Relaxed structures: Fe4Co3Pt

A uniaxial stress strained Fe4Co3Pt along [010]. Positive strain is tensile. Indices refer to the conventional cell of the ordered crystal (Cmmm). On the tetragonal axes of the simpler crystal in which Co and Pt aren't told apart, [010] is of the type <110>. The atoms and the rest of the lattice relaxed, so that the only stress is the imposed one.

Fe4Co3Pt (Cmmm), spin-polarized, unstable to distortion according to a learned potential, relaxed in PBEsol:
{"group": "Cmmm", "cell": {"a": 6.38, "b": 7.696, "c": 3.8}, "sites": [["Co", "2b", 0, 0.5, 0], ["Co", "4j", 0, 0.2428, 0.5], ["Fe", "4e", 0.25, 0.25, 0], ["Fe", "4h", 0.2269, 0.5, 0.5], ["Pt", "2a", 0, 0, 0]]}

Fe4Co3Pt (Cmmm), -2% uniaxial strain along [010], spin-polarized, relaxed in PBEsol:
{"group": "Cmmm", "cell": {"a": 6.514, "b": 7.542, "c": 3.777}, "sites": [["Co", "2b", 0, 0.5, 0], ["Co", "4j", 0, 0.2434, 0.5], ["Fe", "4e", 0.25, 0.25, 0], ["Fe", "4h", 0.2274, 0.5, 0.5], ["Pt", "2a", 0, 0, 0]]}

Fe4Co3Pt (Cmmm), -1% uniaxial strain along [010], spin-polarized, relaxed in PBEsol:
{"group": "Cmmm", "cell": {"a": 6.447, "b": 7.619, "c": 3.787}, "sites": [["Co", "2b", 0, 0.5, 0], ["Co", "4j", 0, 0.2431, 0.5], ["Fe", "4e", 0.25, 0.25, 0], ["Fe", "4h", 0.2271, 0.5, 0.5], ["Pt", "2a", 0, 0, 0]]}

Fe4Co3Pt (Cmmm), +1% uniaxial strain along [010], spin-polarized, relaxed in PBEsol:
{"group": "Cmmm", "cell": {"a": 6.305, "b": 7.773, "c": 3.818}, "sites": [["Co", "2b", 0, 0.5, 0], ["Co", "4j", 0, 0.2426, 0.5], ["Fe", "4e", 0.25, 0.25, 0], ["Fe", "4h", 0.2267, 0.5, 0.5], ["Pt", "2a", 0, 0, 0]]}

Fe4Co3Pt (Cmmm), +2% uniaxial strain along [010], spin-polarized, relaxed in PBEsol:
{"group": "Cmmm", "cell": {"a": 6.22, "b": 7.85, "c": 3.843}, "sites": [["Co", "2b", 0, 0.5, 0], ["Co", "4j", 0, 0.2424, 0.5], ["Fe", "4e", 0.25, 0.25, 0], ["Fe", "4h", 0.2266, 0.5, 0.5], ["Pt", "2a", 0, 0, 0]]}

Fe4Co3Pt (Cmmm), +2% uniaxial strain along [010], other dimensions held, spin-polarized, relaxed in PBEsol:
{"group": "Cmmm", "cell": {"a": 6.38, "b": 7.85, "c": 3.799}, "sites": [["Co", "2b", 0, 0.5, 0], ["Co", "4j", 0, 0.243, 0.5], ["Fe", "4e", 0.25, 0.25, 0], ["Fe", "4h", 0.2266, 0.5, 0.5], ["Pt", "2a", 0, 0, 0]]}
